Relaxed structures: SnGeSi

In SnGeSi, one Ge atom in 12 (next to 3 Ge and 1 Si) was replaced by Al or Bi. All runs used one cell of 36 atoms, in which the atoms and the lattice relaxed.

SnGeSi (P3m1), relaxed in r2SCAN (VASP):
{"group": "P3m1", "cell": {"a": 4.179, "c": 20.42}, "sites": [["Ge", "1a", 0, 0, 0.7388], ["Ge", "1a", 0, 0, 0.8588], ["Ge", "1b", "1/3", "2/3", 0.7027], ["Ge", "1c", "2/3", "1/3", 0.5505], ["Si", "1a", 0, 0, 0.2612], ["Si", "1a", 0, 0, 0.3756], ["Si", "1b", "1/3", "2/3", 0.0894], ["Si", "1b", "1/3", "2/3", 0.5849], ["Sn", "1b", "1/3", "2/3", 0.2165], ["Sn", "1c", "2/3", "1/3", 0.0449], ["Sn", "1c", "2/3", "1/3", 0.4204], ["Sn", "1c", "2/3", "1/3", 0.9062]]}

Al substituting for Ge (next to 3 Ge and 1 Si) in SnGeSi (P3m1), 1 in 12, spin-polarized, relaxed in r2SCAN (VASP):
{"group": "P31m", "cell": {"a": 7.217, "c": 20.528}, "sites": [["Al", "1a", 0, 0, 0.703], ["Ge", "2b", "1/3", "2/3", 0.7041], ["Ge", "3c", 0, 0.3343, 0.7388], ["Ge", "3c", 0, 0.3367, 0.8582], ["Ge", "3c", 0, 0.6671, 0.55], ["Si", "1a", 0, 0, 0.0899], ["Si", "1a", 0, 0, 0.5843], ["Si", "2b", "1/3", "2/3", 0.0894], ["Si", "2b", "1/3", "2/3", 0.5859], ["Si", "3c", 0, 0.3326, 0.3749], ["Si", "3c", 0, 0.3332, 0.2613], ["Sn", "1a", 0, 0, 0.216], ["Sn", "2b", "1/3", "2/3", 0.2158], ["Sn", "3c", 0, 0.6653, 0.4206], ["Sn", "3c", 0, 0.6673, 0.0449], ["Sn", "3c", 0, 0.6691, 0.9068]]}

Al substituting for Ge (next to 3 Ge and 1 Si) in SnGeSi (P3m1), 1 in 12, spin-polarized, relaxed in PBE (VASP):
{"group": "P31m", "cell": {"a": 7.31, "c": 20.657}, "sites": [["Al", "1a", 0, 0, 0.702], ["Ge", "2b", "1/3", "2/3", 0.7033], ["Ge", "3c", 0, 0.3335, 0.7377], ["Ge", "3c", 0, 0.3365, 0.8581], ["Ge", "3c", 0, 0.667, 0.5506], ["Si", "1a", 0, 0, 0.0903], ["Si", "1a", 0, 0, 0.583], ["Si", "2b", "1/3", "2/3", 0.0899], ["Si", "2b", "1/3", "2/3", 0.5847], ["Si", "3c", 0, 0.3326, 0.3752], ["Si", "3c", 0, 0.3332, 0.2614], ["Sn", "1a", 0, 0, 0.217], ["Sn", "2b", "1/3", "2/3", 0.2169], ["Sn", "3c", 0, 0.6656, 0.4201], ["Sn", "3c", 0, 0.6672, 0.0459], ["Sn", "3c", 0, 0.6691, 0.907]]}

Bi substituting for Ge (next to 3 Ge and 1 Si) in SnGeSi (P3m1), 1 in 12, relaxed in r2SCAN (VASP):
{"group": "P31m", "cell": {"a": 7.303, "c": 20.478}, "sites": [["Bi", "1a", 0, 0, 0.7065], ["Ge", "2b", "1/3", "2/3", 0.7003], ["Ge", "3c", 0, 0.3373, 0.8621], ["Ge", "3c", 0, 0.3679, 0.7427], ["Ge", "3c", 0, 0.6638, 0.5479], ["Si", "1a", 0, 0, 0.0909], ["Si", "1a", 0, 0, 0.5759], ["Si", "2b", "1/3", "2/3", 0.0896], ["Si", "2b", "1/3", "2/3", 0.5823], ["Si", "3c", 0, 0.3328, 0.3746], ["Si", "3c", 0, 0.3335, 0.2603], ["Sn", "1a", 0, 0, 0.2176], ["Sn", "2b", "1/3", "2/3", 0.2168], ["Sn", "3c", 0, 0.6657, 0.4178], ["Sn", "3c", 0, 0.6682, 0.0468], ["Sn", "3c", 0, 0.6691, 0.9081]]}

Bi substituting for Ge (next to 3 Ge and 1 Si) in SnGeSi (P3m1), 1 in 12, relaxed in PBE (VASP):
{"group": "P31m", "cell": {"a": 7.384, "c": 20.711}, "sites": [["Bi", "1a", 0, 0, 0.7068], ["Ge", "2b", "1/3", "2/3", 0.6997], ["Ge", "3c", 0, 0.3373, 0.8626], ["Ge", "3c", 0, 0.368, 0.743], ["Ge", "3c", 0, 0.6651, 0.547], ["Si", "1a", 0, 0, 0.0915], ["Si", "1a", 0, 0, 0.5766], ["Si", "2b", "1/3", "2/3", 0.0901], ["Si", "2b", "1/3", "2/3", 0.5817], ["Si", "3c", 0, 0.3329, 0.374], ["Si", "3c", 0, 0.3336, 0.2603], ["Sn", "1a", 0, 0, 0.218], ["Sn", "2b", "1/3", "2/3", 0.2171], ["Sn", "3c", 0, 0.6659, 0.4168], ["Sn", "3c", 0, 0.6682, 0.0476], ["Sn", "3c", 0, 0.6689, 0.9087]]}
